Relaxed structures: U2Co2Al

In U2Co2Al, one Co atom in 12 was replaced by Mn or Fe. All runs used one cell of 30 atoms, in which the atoms and the lattice relaxed.

U2Co2Al (P4/mbm), relaxed in r2SCAN:
{"group": "P4/mbm", "cell": {"a": 7.052, "c": 3.355}, "sites": [["Al", "2a", 0, 0, 0], ["Co", "4g", 0.1366, 0.6366, 0], ["U", "4h", 0.1737, 0.3263, 0.5]]}

U2Co2Al (P4/mbm), relaxed in r2SCAN+rVV10:
{"group": "P4/mbm", "cell": {"a": 7.027, "c": 3.343}, "sites": [["Al", "2a", 0, 0, 0], ["Co", "4g", 0.1366, 0.6366, 0], ["U", "4h", 0.1732, 0.3268, 0.5]]}

Mn substituting for Co in U2Co2Al (P4/mbm), 1 in 12, relaxed in r2SCAN:
{"group": "Amm2", "cell": {"a": 10.025, "b": 10.008, "c": 9.963}, "sites": [["Al", "4d", 0, 0.2483, 0.7492], ["Al", "8f", 0.3332, 0.2496, 0.7516], ["Co", "2a", 0, 0, 0.6222], ["Co", "4c", 0.3363, 0, 0.6422], ["Co", "4c", 0.3439, 0, 0.3689], ["Co", "4d", 0, 0.1349, 0.9892], ["Co", "8f", 0.3268, 0.1351, 0.0054], ["Mn", "2a", 0, 0, 0.3352], ["U", "2b", 0.5, 0, 0.1714], ["U", "2b", 0.5, 0, 0.8342], ["U", "4c", 0.1647, 0, 0.1786], ["U", "4c", 0.165, 0, 0.8253], ["U", "4e", 0.5, 0.1765, 0.5029], ["U", "8f", 0.1661, 0.1719, 0.4991]]}

Mn substituting for Co in U2Co2Al (P4/mbm), 1 in 12, relaxed in PBEsol:
{"group": "Amm2", "cell": {"a": 9.98, "b": 9.915, "c": 9.89}, "sites": [["Al", "4d", 0, 0.2488, 0.7493], ["Al", "8f", 0.3329, 0.2496, 0.7509], ["Co", "2a", 0, 0, 0.6311], ["Co", "4c", 0.337, 0, 0.6407], ["Co", "4c", 0.3428, 0, 0.3655], ["Co", "4d", 0, 0.1357, 0.9937], ["Co", "8f", 0.3269, 0.1363, 0.0035], ["Mn", "2a", 0, 0, 0.3428], ["U", "2b", 0.5, 0, 0.1678], ["U", "2b", 0.5, 0, 0.8353], ["U", "4c", 0.1648, 0, 0.1764], ["U", "4c", 0.1657, 0, 0.828], ["U", "4e", 0.5, 0.1745, 0.5019], ["U", "8f", 0.1655, 0.1686, 0.4987]]}

Mn substituting for Co in U2Co2Al (P4/mbm), 1 in 12, relaxed in r2SCAN+rVV10:
{"group": "Amm2", "cell": {"a": 9.994, "b": 9.967, "c": 9.924}, "sites": [["Al", "4d", 0, 0.2485, 0.7492], ["Al", "8f", 0.3332, 0.2496, 0.7514], ["Co", "2a", 0, 0, 0.6239], ["Co", "4c", 0.3371, 0, 0.6416], ["Co", "4c", 0.3444, 0, 0.3684], ["Co", "4d", 0, 0.1348, 0.9903], ["Co", "8f", 0.3262, 0.135, 0.005], ["Mn", "2a", 0, 0, 0.3372], ["U", "2b", 0.5, 0, 0.1703], ["U", "2b", 0.5, 0, 0.8347], ["U", "4c", 0.1648, 0, 0.1784], ["U", "4c", 0.1651, 0, 0.8255], ["U", "4e", 0.5, 0.1766, 0.5027], ["U", "8f", 0.166, 0.1711, 0.499]]}

Fe substituting for Co in U2Co2Al (P4/mbm), 1 in 12, relaxed in r2SCAN:
{"group": "Amm2", "cell": {"a": 10.04, "b": 9.982, "c": 9.968}, "sites": [["Al", "4d", 0, 0.2497, 0.7497], ["Al", "8f", 0.333, 0.2497, 0.7506], ["Co", "2a", 0, 0, 0.6308], ["Co", "4c", 0.3365, 0, 0.6396], ["Co", "4c", 0.3404, 0, 0.3663], ["Co", "4d", 0, 0.1363, 0.995], ["Co", "8f", 0.3286, 0.1359, 0.0026], ["Fe", "2a", 0, 0, 0.3491], ["U", "2b", 0.5, 0, 0.1715], ["U", "2b", 0.5, 0, 0.8309], ["U", "4c", 0.1656, 0, 0.1766], ["U", "4c", 0.1657, 0, 0.8256], ["U", "4e", 0.5, 0.1762, 0.5012], ["U", "8f", 0.166, 0.1715, 0.4992]]}

Fe substituting for Co in U2Co2Al (P4/mbm), 1 in 12, relaxed in PBEsol:
{"group": "Amm2", "cell": {"a": 9.989, "b": 9.901, "c": 9.897}, "sites": [["Al", "4d", 0, 0.2498, 0.7497], ["Al", "8f", 0.3329, 0.2497, 0.7503], ["Co", "2a", 0, 0, 0.6351], ["Co", "4c", 0.3363, 0, 0.6392], ["Co", "4c", 0.3394, 0, 0.3639], ["Co", "4d", 0, 0.1367, 0.9972], ["Co", "8f", 0.329, 0.137, 0.0017], ["Fe", "2a", 0, 0, 0.3527], ["U", "2b", 0.5, 0, 0.1687], ["U", "2b", 0.5, 0, 0.8325], ["U", "4c", 0.1657, 0, 0.1743], ["U", "4c", 0.1661, 0, 0.8282], ["U", "4e", 0.5, 0.1738, 0.5007], ["U", "8f", 0.1657, 0.1689, 0.4991]]}

Fe substituting for Co in U2Co2Al (P4/mbm), 1 in 12, relaxed in r2SCAN+rVV10:
{"group": "Amm2", "cell": {"a": 10.006, "b": 9.944, "c": 9.932}, "sites": [["Al", "4d", 0, 0.2497, 0.7496], ["Al", "8f", 0.333, 0.2497, 0.7505], ["Co", "2a", 0, 0, 0.6313], ["Co", "4c", 0.337, 0, 0.6392], ["Co", "4c", 0.3408, 0, 0.3661], ["Co", "4d", 0, 0.136, 0.9955], ["Co", "8f", 0.3281, 0.1358, 0.0025], ["Fe", "2a", 0, 0, 0.3505], ["U", "2b", 0.5, 0, 0.1707], ["U", "2b", 0.5, 0, 0.8315], ["U", "4c", 0.1657, 0, 0.1764], ["U", "4c", 0.1658, 0, 0.8258], ["U", "4e", 0.5, 0.1763, 0.5011], ["U", "8f", 0.1659, 0.1709, 0.4992]]}
